Computed properties of Mg2Cd2HgTeSe4 (C2)

This crystal was built from Mg2Cd2HgTe5 (C2; itself made from CdTe by substitution) by replacing 80% of the Te by Se in an ordered pattern.

Our DFT code relaxed the cell in r2SCAN, with our DFT code's soft PAW datasets, plane waves to 500 eV, Gaussian smearing of 0.02 eV. That geometry also served for the hybrid HSE06@PBE (GPAW). A copy was also relaxed with PBEsol (our DFT code).

Computing times, on virtual CPUs of a shared Intel Xeon (Granite Rapids) server
Method | k-points | One run
r2SCAN (our DFT code) | 5×5×4 | 2.5 min on 4 CPUs
r2SCAN (GPAW) | 5×5×4 | not given
PBEsol (our DFT code) | 5×5×4 | 3.6 min on 2 CPUs
HSE06@PBE (GPAW) | 3×3×2 | not given
One run is the wall time to compute the 10-atom cell from scratch, at fixed geometry with those k-points, plus any analysis of its bands, orbitals and charges, which differs between methods.

Spin-orbit coupling is left out of the properties listed below, though the crystal holds Hg and Te.

{"space_group": "C2 (No. 5)", "abc_angstrom": [13.709, 6.163, 9.728], "angles": [90, 134.73, 90], "sites": [["Mg", "4c", 0.1076, 0.615, 0.3184], ["Cd", "4c", 0.2042, 0.0853, 0.1012], ["Se", "4c", 0.1998, 0.3524, 0.594], ["Se", "4c", 0.4037, 0.3407, 0.2036], ["Te", "2a", 0, 0.3643, 0], ["Hg", "2b", 0, 0.0987, 0.5]]}

Property | r2SCAN | HSE06@PBE | PBEsol
Band gap (eV) | 1.41 | 1.72 | 0.88
Formation energy (eV/atom) | −0.872 | n/a | −0.686
Volume per atom (Å³) | 29.20 | n/a | 28.66
Harmonic-mean electron mass (m_e) | 0.142 | n/a | n/a
Harmonic-mean hole mass (m_e) | 0.34 | n/a | n/a

In r2SCAN the gap is direct; the valence edge is mainly Se p and Te p.

At 0 K, PBEsol finds no imaginary vibration at the zone centre. Its r2SCAN energy of mixing from Mg2Cd2HgTe5 and Mg2Cd2HgSe5 in the C2 structure is +15 meV/atom.